Orthorhombic HfZr7Si4 from first principles

HfZr7Si4 was derived from Hf2Si (I4/mcm) by replacing 87.5% of the Hf by Zr in an ordered pattern.

Structure relaxed by r2SCAN in our DFT code. Relaxed separately: PBEsol (our DFT code) and the machine-learned potential PET-MAD-S 1.6.

Computing times, on virtual CPUs of a shared AMD EPYC server
Method | k-points | One run
r2SCAN (our DFT code) | 6×5×5 | 1.8 min on 1 CPU
PBEsol (our DFT code) | 6×5×5 | 70 s on 1 CPU
SCAN (VASP) | 6×5×5 | not given
PET-MAD-S 1.6 | n/a | under 1 s on 1 CPU
One run is the wall time to compute the 12-atom cell from scratch, at fixed geometry with those k-points, plus any analysis of its bands, orbitals and charges, which differs between methods.

The density of states is a broadened average over interpolated bands, and can be 20% or more from the value at the Fermi level itself.

Formation energy (eV/atom): r2SCAN gives −0.831, PBEsol gives −0.840, PET-MAD-S 1.6 gives −0.833
Volume per atom (Å³): r2SCAN gives 19.29, PBEsol gives 18.77, PET-MAD-S 1.6 gives 19.45
Bulk modulus (GPa): PBEsol gives 136, PET-MAD-S 1.6 gives 111
Density of states within 0.4 eV of E_F (states/eV per atom): r2SCAN gives 0.48, PBEsol gives 0.57
Shear modulus (GPa): PBEsol gives 94, PET-MAD-S 1.6 gives 77
Debye temperature from elasticity (K): PBEsol gives 459, PET-MAD-S 1.6 gives 418

It has no band gap in r2SCAN, and the states at the Fermi level are mainly Zr d.

At 0 K, r2SCAN finds no imaginary vibration at the zone centre.

The crystal is orthorhombic (Amm2). Its primitive cell in extended XYZ format, in Å:
12
Lattice="0 0 5.2744 -6.6256 0.0079 0 0.0079 -6.6256 0" pbc="T T T"
Si -6.614 -6.612 3.958
Si -3.315 -3.312 1.316
Si -6.614 -6.612 1.316
Si -3.315 -3.312 3.958
Zr -2.265 -5.579 0
Zr -5.582 -2.27 2.637
Zr -1.031 -4.352 2.637
Zr -4.355 -1.036 0
Zr -4.348 -5.579 2.637
Zr -1.042 -2.267 0
Zr -2.269 -1.04 2.637
Hf -5.575 -4.352 0